Computed properties of Cr3SnO8 (Pmmm)

This crystal was modelled from Cr3SiO8 (Pmmm; itself made from CrO2 by substitution) by replacing Si by Sn.

The geometry is from PBE (Quantum ESPRESSO, 60 Ry cutoff) under symmetry constraints. Single-point runs followed with MS2 (VASP). Values from the machine-learned potential PET-OMat-S follow a separate relaxation.

Computing times, on virtual CPUs of a shared server
Method | k-points | One run
PBE (Quantum ESPRESSO) | 11×5×5 | 3.2 min on 16 CPUs
MS2 (VASP) | 11×5×5 | not given
PET-OMat-S | n/a | under 1 s on 1 CPU
One run is the wall time to compute the 12-atom cell from scratch, at fixed geometry with those k-points, plus any analysis of its bands, orbitals and charges, which differs between methods.

The density of states is a broadened average over interpolated bands, and can be 20% or more from the value at the Fermi level itself. PBE often misses the gap of magnetic compounds like this one. Bulk Cr3SnO8 was computed with parallel spins. At its relaxed geometry under PBE, one antiparallel start ends about 115 meV per magnetic atom higher, and no other order was tried.

Property | PBE | PET-OMat-S | MS2
Formation energy (eV/atom) | −1.756 | n/a | n/a
Spin moment per atom (μB) | 0.50 | n/a | 0.50
Volume per atom (Å³) | 10.45 | 10.70 | n/a
Density of states within 0.4 eV of E_F (states/eV per atom) | 0.33 | n/a | 0.26

It has no band gap in PBE, and the states at the Fermi level are mainly Cr d and O p.

At 0 K, PET-OMat-S finds almost no stiffness against one strain.

data_Cr3SnO8
_symmetry_space_group_name_H-M 'Pmmm'
_symmetry_Int_Tables_number 47
_cell_length_a 3.007
_cell_length_b 6.452
_cell_length_c 6.461
_cell_angle_alpha 90
_cell_angle_beta 90
_cell_angle_gamma 90
loop_
_atom_site_label
_atom_site_fract_x
_atom_site_fract_y
_atom_site_fract_z
O1 0 0.2088 0
O2 0.5 0.5 0.1938
O3 0 0.3068 0.5
O4 0.5 0 0.3184
Sn1 0.5 0 0
Cr1 0 0.5 0
Cr2 0.5 0.5 0.5
Cr3 0 0 0.5